Relaxed structures: SnGe5SeTe5

In SnGe5SeTe5, one Sn atom in 4 was replaced by Cu, Ga or Sb. All runs used one cell of 48 atoms, in which the atoms and the lattice relaxed.

SnGe5SeTe5 (P1), relaxed in r2SCAN:
48
Lattice="-2.4467 -8.3941 6.8448 2.4548 -8.393 -6.8406 11.7502 -2.1038 0.2561" pbc="T T T"
Te 4.05 -10.491 -5.037
Se 11.861 -10.496 -4.946
Te 7.894 -8.395 -4.93
Ge 4.988 -12.593 -3.402
Ge 4.986 -8.396 -3.404
Sn 12.812 -12.596 -3.318
Ge 8.846 -10.497 -3.302
Sn 12.81 -8.4 -3.319
Ge 8.844 -6.3 -3.303
Te 2.826 -12.59 -1.579
Te 2.824 -8.394 -1.58
Te 2.822 -4.197 -1.581
Te 6.722 -14.691 -1.498
Te 6.72 -10.494 -1.499
Te 6.718 -6.297 -1.5
Te 10.481 -12.592 -1.383
Te 10.479 -8.396 -1.384
Te 10.477 -4.199 -1.386
Ge 3.787 -14.69 0.043
Ge 3.785 -10.494 0.042
Ge 3.783 -6.297 0.041
Ge 3.781 -2.1 0.04
Ge 7.676 -16.793 0.129
Ge 7.674 -12.596 0.128
Ge 7.672 -8.399 0.127
Ge 7.67 -4.202 0.126
Ge 11.402 -14.695 0.259
Ge 11.4 -10.498 0.258
Ge 11.398 -6.301 0.257
Ge 11.396 -2.104 0.256
Te 1.602 -14.688 1.807
Te 1.6 -10.491 1.805
Te 1.598 -6.295 1.804
Se 9.412 -14.693 1.898
Te 5.445 -12.593 1.914
Se 9.41 -10.496 1.897
Te 5.443 -8.396 1.913
Se 9.408 -6.299 1.895
Te 5.441 -4.199 1.912
Ge 2.538 -12.593 3.44
Ge 2.536 -8.396 3.439
Sn 10.361 -12.597 3.524
Ge 6.396 -10.497 3.541
Sn 10.359 -8.4 3.523
Ge 6.394 -6.3 3.54
Te 4.269 -10.495 5.343
Te 0.373 -8.394 5.263
Te 8.029 -8.396 5.458

Cu substituting for Sn in SnGe5SeTe5 (P1), 1 in 4, relaxed in PBEsol (doubtful: the cells may differ in a second way, such as a distortion that only some of them made, so their differences needn't come from the stated change):
48
Lattice="-2.4025 -8.2366 6.8099 2.4207 -8.2509 -6.821 11.1166 -2.0731 0.0922" pbc="T T T"
Ge 13.292 -10.355 -6.641
Se 11.213 -10.345 -5.087
Te 3.787 -10.312 -5.027
Te 7.511 -8.263 -5.01
Cu 11.255 -12.372 -3.88
Sn 12.216 -8.302 -3.458
Ge 4.819 -12.381 -3.405
Ge 8.547 -10.336 -3.372
Ge 4.82 -8.257 -3.399
Ge 8.51 -6.219 -3.381
Te 6.353 -14.422 -1.603
Te 10.068 -12.374 -1.626
Te 2.61 -12.335 -1.641
Te 6.36 -10.313 -1.606
Te 2.613 -8.282 -1.639
Te 6.344 -6.197 -1.604
Te 2.617 -4.131 -1.611
Te 9.939 -8.221 -1.513
Te 9.92 -4.121 -1.524
Ge 3.671 -14.363 -0.041
Ge 3.687 -10.314 -0.01
Ge 3.665 -6.264 -0.033
Ge 7.359 -16.488 0.057
Ge 10.929 -14.445 0.094
Ge 7.416 -12.373 0.051
Ge 10.926 -10.323 0.094
Ge 7.358 -8.277 0.059
Ge 7.355 -4.147 0.099
Ge 3.566 -2.07 0.079
Ge 10.867 -6.162 0.188
Te 1.474 -14.405 1.733
Se 8.824 -14.441 1.683
Te 1.479 -10.299 1.74
Se 8.833 -10.306 1.682
Te 1.459 -6.187 1.729
Se 8.79 -6.146 1.738
Te 5.137 -12.366 1.774
Te 5.104 -8.236 1.804
Te 5.086 -4.118 1.809
Ge 2.431 -12.361 3.441
Sn 9.816 -12.382 3.356
Ge 2.423 -8.254 3.434
Sn 9.805 -8.221 3.353
Ge 6.089 -10.312 3.459
Ge 6.117 -6.163 3.451
Te 3.928 -10.304 5.216
Te 0.198 -8.228 5.197
Te 7.527 -8.264 5.296

Cu substituting for Sn in SnGe5SeTe5 (P1), 1 in 4, relaxed in r2SCAN (doubtful: the cells may differ in a second way, such as a distortion that only some of them made, so their differences needn't come from the stated change):
48
Lattice="-2.433 -8.2885 6.8046 2.4261 -8.2628 -6.7761 11.8737 -2.0638 0.3367" pbc="T T T"
Te 4.02 -10.343 -4.934
Se 11.957 -10.349 -4.79
Te 7.956 -8.269 -4.831
Cu 11.936 -12.4 -3.606
Ge 5.009 -12.401 -3.311
Ge 5.016 -8.282 -3.329
Ge 8.939 -10.338 -3.194
Sn 12.938 -8.31 -3.198
Ge 8.92 -6.207 -3.211
Te 2.844 -8.306 -1.553
Te 2.835 -12.384 -1.539
Te 2.85 -4.145 -1.539
Te 6.791 -14.474 -1.417
Te 10.695 -12.412 -1.369
Te 6.792 -10.339 -1.418
Te 6.788 -6.202 -1.425
Te 10.615 -8.266 -1.292
Te 10.589 -4.126 -1.295
Ge 3.83 -14.429 0.07
Ge 3.842 -10.34 0.086
Ge 3.829 -6.26 0.06
Ge 3.778 -2.069 0.125
Ge 7.763 -16.545 0.221
Ge 7.796 -12.407 0.202
Ge 7.766 -8.267 0.211
Ge 7.76 -4.129 0.217
Ge 11.548 -14.461 0.325
Ge 11.559 -10.362 0.311
Ge 11.502 -6.174 0.39
Ge 11.501 -2.081 0.386
Te 1.649 -14.483 1.833
Te 1.643 -10.349 1.832
Te 1.643 -6.215 1.824
Te 5.548 -12.42 1.947
Se 9.563 -14.481 1.984
Se 9.577 -10.345 1.968
Te 5.531 -8.276 1.953
Se 9.53 -6.185 1.982
Te 5.519 -4.132 1.95
Ge 2.585 -12.416 3.485
Ge 2.58 -8.278 3.479
Sn 10.513 -12.412 3.615
Ge 6.499 -10.349 3.591
Sn 10.501 -8.223 3.588
Ge 6.505 -6.187 3.586
Te 0.412 -8.279 5.26
Te 4.367 -10.35 5.364
Te 8.173 -8.286 5.503

Ga substituting for Sn in SnGe5SeTe5 (P1), 1 in 4, relaxed in PBEsol:
48
Lattice="-2.4221 -8.2901 6.8212 2.4298 -8.284 -6.8109 11.0597 -2.077 0.0508" pbc="T T T"
Ge 13.216 -10.374 -6.688
Te 3.786 -10.356 -5.056
Se 11.14 -10.403 -5.122
Te 7.471 -8.289 -5.044
Ga 12.148 -12.441 -3.526
Sn 12.136 -8.311 -3.514
Ge 4.81 -12.431 -3.395
Ge 8.478 -10.368 -3.399
Ge 4.8 -8.299 -3.408
Ge 8.463 -6.224 -3.402
Te 2.57 -12.392 -1.657
Te 2.568 -8.322 -1.66
Te 6.307 -14.513 -1.613
Te 9.925 -12.429 -1.612
Te 6.31 -10.341 -1.619
Te 9.86 -8.284 -1.564
Te 6.293 -6.212 -1.621
Te 2.6 -4.151 -1.638
Te 9.854 -4.144 -1.563
Ge 3.627 -14.452 -0.037
Ge 7.372 -12.431 0.003
Ge 3.638 -10.362 -0.014
Ge 3.617 -6.271 -0.046
Ge 3.578 -2.078 0.03
Ge 7.329 -16.62 0.075
Ge 10.816 -14.491 0.091
Ge 10.814 -10.383 0.085
Ge 7.332 -8.262 0.068
Ge 10.793 -6.218 0.13
Ge 7.303 -4.154 0.063
Te 1.427 -14.496 1.732
Se 8.706 -14.497 1.669
Te 1.425 -10.354 1.731
Se 8.705 -10.368 1.66
Te 1.424 -6.215 1.732
Se 8.71 -6.173 1.691
Te 5.074 -12.432 1.769
Te 5.054 -8.285 1.781
Te 5.036 -4.146 1.773
Sn 9.724 -12.441 3.326
Sn 9.707 -8.277 3.301
Ge 2.403 -12.44 3.405
Ge 6.036 -10.37 3.437
Ge 2.389 -8.29 3.423
Ge 6.044 -6.217 3.43
Te 3.865 -10.364 5.206
Te 0.168 -8.276 5.19
Te 7.432 -8.285 5.25

Ga substituting for Sn in SnGe5SeTe5 (P1), 1 in 4, relaxed in r2SCAN:
48
Lattice="-2.4438 -8.2789 6.8594 2.4508 -8.2743 -6.8511 11.7128 -2.0735 0.2486" pbc="T T T"
Te 3.98 -10.347 -5.053
Te 7.875 -8.282 -4.952
Se 11.824 -10.392 -4.941
Ge 4.957 -12.405 -3.403
Ge 4.954 -8.288 -3.409
Ga 12.812 -12.417 -3.327
Ge 8.837 -10.349 -3.302
Sn 12.765 -8.316 -3.341
Ge 8.821 -6.207 -3.306
Te 2.773 -12.389 -1.614
Te 2.774 -8.304 -1.616
Te 2.81 -4.146 -1.596
Te 6.708 -14.492 -1.498
Te 6.713 -10.34 -1.504
Te 6.693 -6.209 -1.503
Te 10.493 -12.42 -1.44
Te 10.444 -8.287 -1.402
Te 10.443 -4.143 -1.396
Ge 3.774 -14.448 0.019
Ge 3.774 -10.345 0.034
Ge 3.773 -6.241 0.014
Ge 7.723 -12.414 0.113
Ge 3.743 -2.072 0.071
Ge 7.684 -16.575 0.158
Ge 11.358 -14.466 0.245
Ge 11.355 -10.373 0.243
Ge 7.685 -8.259 0.155
Ge 7.659 -4.14 0.154
Ge 11.344 -6.209 0.292
Ge 11.335 -2.075 0.289
Te 1.591 -14.484 1.797
Te 1.591 -10.346 1.801
Te 1.589 -6.212 1.794
Se 9.362 -14.488 1.897
Te 5.44 -12.42 1.904
Se 9.359 -10.355 1.891
Te 5.432 -8.278 1.909
Se 9.38 -6.169 1.913
Te 5.416 -4.141 1.904
Ge 2.539 -12.419 3.452
Sn 10.33 -12.421 3.543
Ge 2.527 -8.274 3.462
Sn 10.32 -8.244 3.512
Ge 6.377 -10.355 3.556
Ge 6.383 -6.207 3.562
Te 0.357 -8.272 5.268
Te 4.25 -10.354 5.355
Te 7.997 -8.274 5.449

Sb substituting for Sn in SnGe5SeTe5 (P1), 1 in 4, relaxed in PBEsol:
48
Lattice="-2.4444 -8.3609 6.8167 2.4248 -8.3432 -6.8021 11.0956 -2.0745 0.0505" pbc="T T T"
Te 3.824 -10.421 -5.067
Se 11.171 -10.441 -5.126
Te 7.48 -8.325 -5.03
Sb 12.14 -12.523 -3.459
Sn 12.169 -8.327 -3.494
Ge 4.804 -12.523 -3.39
Ge 8.484 -10.438 -3.392
Ge 4.796 -8.351 -3.406
Ge 8.49 -6.257 -3.385
Te 6.304 -14.602 -1.625
Te 2.59 -12.508 -1.629
Te 9.882 -12.497 -1.562
Te 6.314 -10.415 -1.624
Te 2.58 -8.352 -1.646
Te 9.876 -8.317 -1.564
Te 6.309 -6.25 -1.633
Te 2.609 -4.168 -1.615
Te 9.882 -4.15 -1.569
Ge 7.286 -16.71 0.048
Ge 3.632 -14.644 0.02
Ge 7.282 -12.53 0.042
Ge 3.626 -10.441 -0.005
Ge 7.308 -8.34 0.046
Ge 3.637 -6.262 0.012
Ge 7.305 -4.177 0.026
Ge 3.642 -2.095 0.002
Ge 10.84 -14.631 0.112
Ge 10.843 -10.41 0.111
Ge 10.85 -6.251 0.082
Ge 10.856 -2.093 0.09
Se 8.734 -14.594 1.649
Te 1.407 -14.601 1.724
Te 1.413 -10.432 1.724
Se 8.735 -10.417 1.651
Te 1.421 -6.253 1.727
Se 8.743 -6.222 1.672
Te 5.056 -12.51 1.777
Te 5.059 -8.343 1.783
Te 5.051 -4.174 1.767
Sn 9.729 -12.525 3.305
Sn 9.733 -8.362 3.325
Ge 2.363 -12.537 3.406
Ge 6.054 -10.443 3.429
Ge 2.372 -8.361 3.399
Ge 6.06 -6.279 3.415
Te 3.864 -10.43 5.187
Te 0.172 -8.351 5.191
Te 7.44 -8.348 5.254

Sb substituting for Sn in SnGe5SeTe5 (P1), 1 in 4, relaxed in r2SCAN:
48
Lattice="-2.4452 -8.3951 6.8393 2.4426 -8.3846 -6.8275 11.7394 -2.0957 0.2645" pbc="T T T"
Te 4.009 -10.49 -5.005
Se 11.799 -10.468 -4.933
Te 7.87 -8.375 -4.928
Ge 4.967 -12.596 -3.371
Ge 4.956 -8.388 -3.396
Sb 12.729 -12.619 -3.291
Ge 8.836 -10.48 -3.31
Sn 12.787 -8.373 -3.302
Ge 8.841 -6.294 -3.291
Te 2.788 -12.561 -1.587
Te 2.796 -8.4 -1.59
Te 2.809 -4.198 -1.571
Te 6.711 -14.684 -1.476
Te 6.71 -10.472 -1.492
Te 6.706 -6.292 -1.501
Te 10.473 -12.573 -1.37
Te 10.477 -8.363 -1.357
Te 10.467 -4.184 -1.387
Ge 3.773 -10.483 0.039
Ge 3.765 -6.303 0.043
Ge 3.752 -2.108 0.049
Ge 3.784 -14.693 0.051
Ge 7.643 -12.586 0.125
Ge 7.648 -8.388 0.136
Ge 7.651 -4.189 0.121
Ge 7.673 -16.825 0.173
Ge 11.433 -6.262 0.243
Ge 11.406 -14.705 0.278
Ge 11.422 -10.453 0.288
Ge 11.384 -2.104 0.261
Te 1.592 -14.674 1.802
Te 1.597 -10.488 1.809
Te 1.586 -6.297 1.799
Se 9.414 -14.675 1.9
Te 5.448 -12.584 1.918
Se 9.429 -10.475 1.912
Te 5.428 -8.387 1.919
Se 9.431 -6.256 1.938
Te 5.431 -4.193 1.907
Ge 2.531 -12.594 3.442
Ge 2.531 -8.392 3.436
Sn 10.364 -12.588 3.529
Ge 6.392 -10.49 3.545
Ge 6.383 -6.297 3.537
Sn 10.37 -8.419 3.571
Te 4.254 -10.491 5.34
Te 0.368 -8.39 5.265
Te 8.025 -8.404 5.465
